Relaxed structures: HfZrN2

In HfZrN2, every Hf atom was replaced by Ti, Ge, Nb or Ru. Each began in the structure of HfZrN2, and the atoms and the lattice relaxed within its symmetry.

RuZrN2 (P-6m2), unstable to distortion according to a learned potential, relaxed in PBEsol (GPAW):
{"group": "P-6m2", "cell": {"a": 3.104, "c": 5.145}, "sites": [["N", "2h", "1/3", "2/3", 0.2562], ["Ru", "1b", 0, 0, 0.5], ["Zr", "1e", "2/3", "1/3", 0]]}
